Relaxed structures: Cd2HgZnSe4

In Cd2HgZnSe4, one Cd atom in 8 was replaced by Al, In or Sb. All runs used one cell of 32 atoms, in which the atoms and the lattice relaxed.

Al substituting for Cd in Cd2HgZnSe4 (Amm2), 1 in 8, relaxed in r2SCAN:
32
Lattice="0 8.5425 0.0147 8.5098 -4.2817 -6.0217 -8.5098 -4.2817 -6.0217" pbc="T T T"
Se -1.98 -6.327 -10.449
Se 1.98 -6.327 -10.449
Al 0 -6.397 -9.035
Cd 0 -2.121 -9.049
Se 0 -4.425 -7.663
Se -4.315 -4.286 -7.54
Se 4.315 -4.286 -7.54
Se 0 0.153 -7.542
Se -4.326 -0.018 -7.362
Se 4.326 -0.018 -7.362
Zn -2.176 0.035 -6.071
Zn 2.176 0.035 -6.071
Zn -6.442 -0.011 -5.976
Zn 6.442 -0.011 -5.976
Hg -2.162 4.237 -6.008
Hg 2.162 4.237 -6.008
Hg -6.427 4.226 -5.931
Hg 6.427 4.226 -5.931
Se -2.117 -2.011 -4.666
Se 2.117 -2.011 -4.666
Se -2.106 1.999 -4.591
Se 2.106 1.999 -4.591
Se -6.355 1.979 -4.52
Se 6.355 1.979 -4.52
Cd 0 -2.154 -3.052
Cd -4.201 2.166 -2.986
Cd 0 2.169 -2.994
Cd 4.201 2.166 -2.986
Cd -4.206 6.375 -2.994
Cd 4.206 6.375 -2.994
Se 0 -0.007 -1.535
Se 0 4.282 -1.36

Al substituting for Cd in Cd2HgZnSe4 (Amm2), 1 in 8, relaxed in PBEsol:
32
Lattice="0 8.468 0.0094 8.4423 -4.2406 -5.9781 -8.4423 -4.2406 -5.9781" pbc="T T T"
Se -1.984 -6.262 -10.385
Se 1.984 -6.262 -10.385
Al 0 -6.339 -8.97
Cd 0 -2.094 -8.989
Se 0 -4.366 -7.595
Se -4.285 -4.241 -7.485
Se 4.285 -4.241 -7.485
Se 0 0.14 -7.475
Se -4.284 -0.012 -7.316
Se 4.284 -0.012 -7.316
Zn -2.149 0.032 -6.033
Zn 2.149 0.032 -6.033
Hg -2.147 4.198 -5.971
Hg 2.147 4.198 -5.971
Zn -6.386 -0.007 -5.945
Zn 6.386 -0.007 -5.945
Hg -6.379 4.2 -5.888
Hg 6.379 4.2 -5.888
Se -2.1 -1.999 -4.626
Se 2.1 -1.999 -4.626
Se -2.089 1.986 -4.556
Se 2.089 1.986 -4.556
Se -6.304 1.97 -4.49
Se 6.304 1.97 -4.49
Cd 0 -2.139 -3.029
Cd -4.169 2.151 -2.968
Cd 0 2.155 -2.975
Cd 4.169 2.151 -2.968
Cd -4.17 6.319 -2.974
Cd 4.17 6.319 -2.974
Se 0 -0.006 -1.526
Se 0 4.247 -1.357

In substituting for Cd in Cd2HgZnSe4 (Amm2), 1 in 8, relaxed in r2SCAN:
32
Lattice="0 8.5744 -0.0001 8.5481 -4.2871 -6.0508 -8.5481 -4.2871 -6.0508" pbc="T T T"
In 0 -6.419 -9.09
Cd 0 -2.116 -9.099
Se -4.276 -4.284 -7.593
Se 0 -4.293 -7.572
Se 4.276 -4.284 -7.593
Se -4.294 0.002 -7.425
Se 0 0.028 -7.449
Se 4.294 0.002 -7.425
Zn -6.429 0.016 -6.067
Zn -2.178 0.014 -6.058
Zn 2.178 0.014 -6.058
Zn 6.429 0.016 -6.067
Hg -6.416 4.222 -6.043
Hg 6.416 4.222 -6.043
Hg -2.182 4.28 -5.985
Hg 2.182 4.28 -5.985
Se -6.418 -2.039 -4.605
Se -2.131 -2.007 -4.621
Se 2.131 -2.007 -4.621
Se 6.418 -2.039 -4.605
Se -6.4 2.002 -4.583
Se -2.129 2.015 -4.6
Se 2.129 2.015 -4.6
Se 6.4 2.002 -4.583
Cd -4.255 2.179 -3.019
Cd 0 2.188 -3.019
Cd 4.255 2.179 -3.019
Cd -4.248 6.403 -3.019
Cd 0 6.417 -3.036
Cd 4.248 6.403 -3.019
Se 0 0.01 -1.542
Se 0 4.303 -1.38

In substituting for Cd in Cd2HgZnSe4 (Amm2), 1 in 8, relaxed in PBEsol:
32
Lattice="0 8.5034 -0.0043 8.4787 -4.2487 -6.0065 -8.4787 -4.2487 -6.0065" pbc="T T T"
In 0 -6.369 -9.015
Cd 0 -2.092 -9.038
Se -4.246 -4.244 -7.536
Se 0 -4.237 -7.507
Se 4.246 -4.244 -7.536
Se -4.252 0.004 -7.376
Se 0 0.012 -7.382
Se 4.252 0.004 -7.376
Zn -6.373 0.024 -6.034
Zn -2.155 0.009 -6.015
Zn 2.155 0.009 -6.015
Zn 6.373 0.024 -6.034
Hg -6.368 4.206 -5.995
Hg -2.164 4.242 -5.952
Hg 2.164 4.242 -5.952
Hg 6.368 4.206 -5.995
Se -6.356 -2.014 -4.578
Se -2.116 -2 -4.582
Se 2.116 -2 -4.582
Se 6.356 -2.014 -4.578
Se -6.348 1.998 -4.557
Se -2.113 2.003 -4.565
Se 2.113 2.003 -4.565
Se 6.348 1.998 -4.557
Cd -4.224 2.163 -3
Cd 0 2.17 -3
Cd 4.224 2.163 -3
Cd -4.215 6.348 -2.999
Cd 4.215 6.348 -2.999
Cd 0 6.359 -3.019
Se 0 0.009 -1.533
Se 0 4.267 -1.377

Sb substituting for Cd in Cd2HgZnSe4 (Amm2), 1 in 8, relaxed in r2SCAN:
32
Lattice="0 8.5568 -0.1714 8.4558 -4.1577 -6.0775 -8.4558 -4.1577 -6.0775" pbc="T T T"
Sb 0 2.09 -9.599
Cd -4.223 -1.898 -9.172
Cd 4.223 -1.898 -9.172
Cd -4.21 2.284 -9.248
Cd 4.21 2.284 -9.248
Cd 0 -2.011 -9.149
Se 0 -4.379 -7.835
Se -4.156 -4.067 -7.662
Se 4.156 -4.067 -7.662
Se -4.178 0.215 -7.539
Se 4.178 0.215 -7.539
Se 0 -0.113 -7.306
Zn -6.331 0.352 -6.255
Zn 6.331 0.352 -6.255
Hg -2.092 4.204 -6.175
Hg 2.092 4.204 -6.175
Hg -6.288 -4.142 -6.114
Hg 6.288 -4.142 -6.114
Zn -2.113 -0.011 -6.045
Zn 2.113 -0.011 -6.045
Se -6.284 -1.713 -4.797
Se 6.284 -1.713 -4.797
Se -2.105 2.041 -4.653
Se 2.105 2.041 -4.653
Se -6.35 2.262 -4.704
Se 6.35 2.262 -4.704
Se -2.158 -2.036 -4.622
Se 2.158 -2.036 -4.622
Cd 0 -2.052 -3.075
Cd 0 2.256 -3.052
Se 0 0.096 -1.549
Se 0 4.436 -1.514

Sb substituting for Cd in Cd2HgZnSe4 (Amm2), 1 in 8, relaxed in PBEsol:
32
Lattice="0 8.4747 -0.1495 8.4009 -4.1324 -6.0288 -8.4009 -4.1324 -6.0288" pbc="T T T"
Sb 0 1.985 -9.394
Cd -4.192 2.232 -9.166
Cd 4.192 2.232 -9.166
Cd 0 -2.041 -9.084
Cd -4.193 -1.916 -9.102
Cd 4.193 -1.916 -9.102
Se 0 -4.347 -7.702
Se -4.191 -4.061 -7.595
Se 4.191 -4.061 -7.595
Se -4.16 0.18 -7.484
Se 4.16 0.18 -7.484
Se 0 -0.132 -7.25
Zn -6.294 0.32 -6.206
Zn 6.294 0.32 -6.206
Hg -2.124 4.176 -6.138
Hg 2.124 4.176 -6.138
Hg -6.285 -4.051 -6.001
Hg 6.285 -4.051 -6.001
Zn -2.126 -0.012 -6.003
Zn 2.126 -0.012 -6.003
Se -6.24 -1.692 -4.717
Se 6.24 -1.692 -4.717
Se -6.31 2.223 -4.663
Se 6.31 2.223 -4.663
Se -2.134 -2.028 -4.597
Se 2.134 -2.028 -4.597
Se -2.095 2.028 -4.628
Se 2.095 2.028 -4.628
Cd 0 -2.049 -3.052
Cd 0 2.215 -3.041
Se 0 0.081 -1.537
Se 0 4.371 -1.506
